Relaxed structures: Ba2ZrTiO6

A uniaxial stress strained Ba2ZrTiO6 along [111]. Positive strain is tensile. The atoms and the rest of the lattice relaxed, so that the only stress is the imposed one.

Ba2ZrTiO6 (Fm-3m), -0.5% uniaxial strain along [111], relaxed in r2SCAN (VASP):
{"group": "R-3m", "cell": {"a": 5.802, "c": 14.124}, "sites": [["Ba", "6c", 0, 0, 0.2498], ["O", "18h", 0.0097, 0.5049, 0.7477], ["Ti", "3a", 0, 0, 0], ["Zr", "3b", 0, 0, 0.5]]}

Ba2ZrTiO6 (Fm-3m), -0.5% uniaxial strain along [111], relaxed in PBE (VASP):
{"group": "R-3m", "cell": {"a": 5.835, "c": 14.203}, "sites": [["Ba", "6c", 0, 0, 0.2498], ["O", "18h", 0.0095, 0.5047, 0.7477], ["Ti", "3a", 0, 0, 0], ["Zr", "3b", 0, 0, 0.5]]}

Ba2ZrTiO6 (Fm-3m), -1% uniaxial strain along [111], relaxed in r2SCAN (VASP):
{"group": "R-3m", "cell": {"a": 5.809, "c": 14.053}, "sites": [["Ba", "6c", 0, 0, 0.2497], ["O", "18h", 0.0099, 0.5049, 0.7477], ["Ti", "3a", 0, 0, 0], ["Zr", "3b", 0, 0, 0.5]]}

Ba2ZrTiO6 (Fm-3m), -1% uniaxial strain along [111], relaxed in PBE (VASP):
{"group": "R-3m", "cell": {"a": 5.842, "c": 14.132}, "sites": [["Ba", "6c", 0, 0, 0.2497], ["O", "18h", 0.0096, 0.5048, 0.7478], ["Ti", "3a", 0, 0, 0], ["Zr", "3b", 0, 0, 0.5]]}

Ba2ZrTiO6 (Fm-3m), -1.5% uniaxial strain along [111], relaxed in r2SCAN (VASP):
{"group": "R-3m", "cell": {"a": 5.816, "c": 13.983}, "sites": [["Ba", "6c", 0, 0, 0.2496], ["O", "18h", 0.01, 0.505, 0.7478], ["Ti", "3a", 0, 0, 0], ["Zr", "3b", 0, 0, 0.5]]}

Ba2ZrTiO6 (Fm-3m), -1.5% uniaxial strain along [111], relaxed in PBE (VASP):
{"group": "R-3m", "cell": {"a": 5.849, "c": 14.061}, "sites": [["Ba", "6c", 0, 0, 0.2495], ["O", "18h", 0.0097, 0.5049, 0.7478], ["Ti", "3a", 0, 0, 0], ["Zr", "3b", 0, 0, 0.5]]}

Ba2ZrTiO6 (Fm-3m), -1.5% uniaxial strain along [111], other dimensions held, relaxed in r2SCAN (VASP):
{"group": "R-3m", "cell": {"a": 5.795, "c": 13.983}, "sites": [["Ba", "6c", 0, 0, 0.2497], ["O", "18h", 0.01, 0.505, 0.7477], ["Ti", "3a", 0, 0, 0], ["Zr", "3b", 0, 0, 0.5]]}

Ba2ZrTiO6 (Fm-3m), -1.5% uniaxial strain along [111], other dimensions held, relaxed in PBE (VASP):
{"group": "R-3m", "cell": {"a": 5.828, "c": 14.061}, "sites": [["Ba", "6c", 0, 0, 0.2496], ["O", "18h", 0.0097, 0.5048, 0.7478], ["Ti", "3a", 0, 0, 0], ["Zr", "3b", 0, 0, 0.5]]}
